Relaxed structures: SnO2

In strained SnO2, one Sn atom in 8 (site 2 of 2) was replaced by Ti or Ga. All runs used one cell of 24 atoms, in which the atoms and the lattice normal to the strained plane relaxed.

Ti substituting for Sn (site 2 of 2) in SnO2 (Cmmm), under -2.4% of biaxial strain in the (110) plane, 1 in 8, relaxed in PBE (VASP):
{"group": "Immm", "cell": {"a": 6.669, "b": 6.834, "c": 12.659}, "sites": [["O", "4g", 0, 0.2977, 0], ["O", "4h", 0, 0.3037, 0.5], ["O", "8l", 0, 0.3051, 0.2498], ["O", "8m", 0.1901, 0, 0.1181], ["O", "8m", 0.1942, 0, 0.3739], ["Sn", "2c", 0, 0, 0.5], ["Sn", "4i", 0, 0, 0.2471], ["Sn", "4j", 0, 0.5, 0.1234], ["Sn", "4j", 0, 0.5, 0.3757], ["Ti", "2a", 0, 0, 0]]}

Ga substituting for Sn (site 2 of 2) in SnO2 (Cmmm), under -2.4% of biaxial strain in the (110) plane, 1 in 8, spin-polarized, relaxed in PBE (VASP):
{"group": "Immm", "cell": {"a": 6.669, "b": 6.87, "c": 12.659}, "sites": [["Ga", "2a", 0, 0, 0], ["O", "4g", 0, 0.3006, 0], ["O", "4h", 0, 0.3031, 0.5], ["O", "8l", 0, 0.3054, 0.2497], ["O", "8m", 0.1922, 0, 0.1193], ["O", "8m", 0.1933, 0, 0.3734], ["Sn", "2c", 0, 0, 0.5], ["Sn", "4i", 0, 0, 0.2452], ["Sn", "4j", 0, 0.5, 0.1235], ["Sn", "4j", 0, 0.5, 0.3757]]}
